Relaxed structures: Ba3ZrTi2O9

Biaxial strain was applied to Ba3ZrTi2O9 in the (001) plane. Positive strain is tensile. The atoms and the rest of the lattice relaxed, so that the only stress is the imposed one.

Ba3ZrTi2O9 (P4mm), unstable to distortion according to a learned potential, relaxed in PBEsol (VASP):
{"group": "P4mm", "cell": {"a": 4.053, "c": 12.136}, "sites": [["Ba", "1b", 0.5, 0.5, 0.1931], ["Ba", "1b", 0.5, 0.5, 0.5171], ["Ba", "1b", 0.5, 0.5, 0.8706], ["O", "1a", 0, 0, 0.1881], ["O", "1a", 0, 0, 0.5118], ["O", "1a", 0, 0, 0.8658], ["O", "2c", 0, 0.5, 0.0269], ["O", "2c", 0, 0.5, 0.3524], ["O", "2c", 0, 0.5, 0.6848], ["Ti", "1a", 0, 0, 0.0323], ["Ti", "1a", 0, 0, 0.3577], ["Zr", "1a", 0, 0, 0.6954]]}

Ba3ZrTi2O9 (P4mm), +0.75% biaxial strain in the (001) plane, relaxed in PBEsol (VASP):
{"group": "P4mm", "cell": {"a": 4.084, "c": 12.038}, "sites": [["Ba", "1b", 0.5, 0.5, 0.1912], ["Ba", "1b", 0.5, 0.5, 0.5148], ["Ba", "1b", 0.5, 0.5, 0.8678], ["O", "1a", 0, 0, 0.1901], ["O", "1a", 0, 0, 0.5133], ["O", "1a", 0, 0, 0.8672], ["O", "2c", 0, 0.5, 0.0277], ["O", "2c", 0, 0.5, 0.3532], ["O", "2c", 0, 0.5, 0.6894], ["Ti", "1a", 0, 0, 0.0289], ["Ti", "1a", 0, 0, 0.3543], ["Zr", "1a", 0, 0, 0.6917]]}

Ba3ZrTi2O9 (P4mm), +1.5% biaxial strain in the (001) plane, relaxed in PBEsol (VASP):
{"group": "P4mm", "cell": {"a": 4.114, "c": 11.986}, "sites": [["Ba", "1b", 0.5, 0.5, 0.1907], ["Ba", "1b", 0.5, 0.5, 0.5141], ["Ba", "1b", 0.5, 0.5, 0.8672], ["O", "1a", 0, 0, 0.1907], ["O", "1a", 0, 0, 0.5137], ["O", "1a", 0, 0, 0.8676], ["O", "2c", 0, 0.5, 0.0279], ["O", "2c", 0, 0.5, 0.3535], ["O", "2c", 0, 0.5, 0.6906], ["Ti", "1a", 0, 0, 0.028], ["Ti", "1a", 0, 0, 0.3534], ["Zr", "1a", 0, 0, 0.6907]]}

Ba3ZrTi2O9 (P4mm), +2.25% biaxial strain in the (001) plane, relaxed in PBEsol (VASP):
{"group": "P4mm", "cell": {"a": 4.144, "c": 11.936}, "sites": [["Ba", "1b", 0.5, 0.5, 0.1907], ["Ba", "1b", 0.5, 0.5, 0.514], ["Ba", "1b", 0.5, 0.5, 0.8673], ["O", "1a", 0, 0, 0.1907], ["O", "1a", 0, 0, 0.5137], ["O", "1a", 0, 0, 0.8676], ["O", "2c", 0, 0.5, 0.0278], ["O", "2c", 0, 0.5, 0.3535], ["O", "2c", 0, 0.5, 0.6906], ["Ti", "1a", 0, 0, 0.028], ["Ti", "1a", 0, 0, 0.3534], ["Zr", "1a", 0, 0, 0.6907]]}

Ba3ZrTi2O9 (P4mm), +2.25% biaxial strain in the (001) plane, other dimensions held, relaxed in PBEsol (VASP):
{"group": "P4mm", "cell": {"a": 4.144, "c": 12.135}, "sites": [["Ba", "1b", 0.5, 0.5, 0.1925], ["Ba", "1b", 0.5, 0.5, 0.5162], ["Ba", "1b", 0.5, 0.5, 0.8707], ["O", "1a", 0, 0, 0.1881], ["O", "1a", 0, 0, 0.5115], ["O", "1a", 0, 0, 0.8658], ["O", "2c", 0, 0.5, 0.0271], ["O", "2c", 0, 0.5, 0.3525], ["O", "2c", 0, 0.5, 0.6866], ["Ti", "1a", 0, 0, 0.0314], ["Ti", "1a", 0, 0, 0.3568], ["Zr", "1a", 0, 0, 0.6943]]}
